Tetragonal In4GaSb5 from first principles

The starting structure is that of InSb (F-43m), with 1/5 of the In replaced by Ga in one ordered arrangement.

How was it computed?
Structure relaxed by r2SCAN in our DFT code. Also run on that structure: the hybrid HSE06 (our DFT code). Relaxed separately: PBE (our DFT code) and the machine-learned potential MACE-MPA-0.

Computing times, on virtual CPUs of a shared Intel Xeon (Granite Rapids) server
Method | k-points | One run
r2SCAN (our DFT code) | 5×5×5 | 2.9 min on 2 CPUs
r2SCAN (VASP) | 5×5×5 | not given
PBE (our DFT code) | 5×5×5 | 80 s on 2 CPUs
r2SCAN+D3(BJ)-ATM (our DFT code) | 5×5×5 | 67 s on 1 CPU
HSE06 (our DFT code) | 3×3×3 | 4.2 min on 2 CPUs
MACE-MPA-0 | n/a | under 1 s on 1 CPU
One run is the wall time to compute the 10-atom cell from scratch, at fixed geometry with those k-points, plus any analysis of its bands, orbitals and charges, which differs between methods.

What does the calculation predict?
Property | r2SCAN | HSE06 | PBE | MACE-MPA-0
Band gap (eV) | 0.00 | 0.25 | 0.00 | n/a
Formation energy (eV/atom) | −0.224 | n/a | −0.115 | −0.122
Volume per atom (Å³) | 33.94 | n/a | 35.22 | 34.78
Bulk modulus (GPa) | n/a | n/a | n/a | 42

It has no band gap in r2SCAN.

What is known of its stability?
At 0 K, MACE-MPA-0 finds no imaginary vibration in a supercell of 40 atoms.

Where are the atoms?
The crystal is tetragonal (I-4m2). Its primitive cell in extended XYZ format, in Å:
10
Lattice="0 -4.5863 0 -4.5863 0 0 2.2932 -2.2932 -16.1353" pbc="T T T"
Ga 0 0 0
In 0 -4.586 -13.028
In -2.293 -2.293 -3.108
In 0 -4.586 -6.414
In -2.293 -2.293 -9.721
Sb -2.293 -4.586 -1.447
Sb 0 -2.293 -4.76
Sb -2.293 -4.586 -8.068
Sb 0 -2.293 -11.375
Sb -2.293 -4.586 -14.688

In has 4 Sb at 2.83 Å; Ga has 4 Sb at 2.71 Å.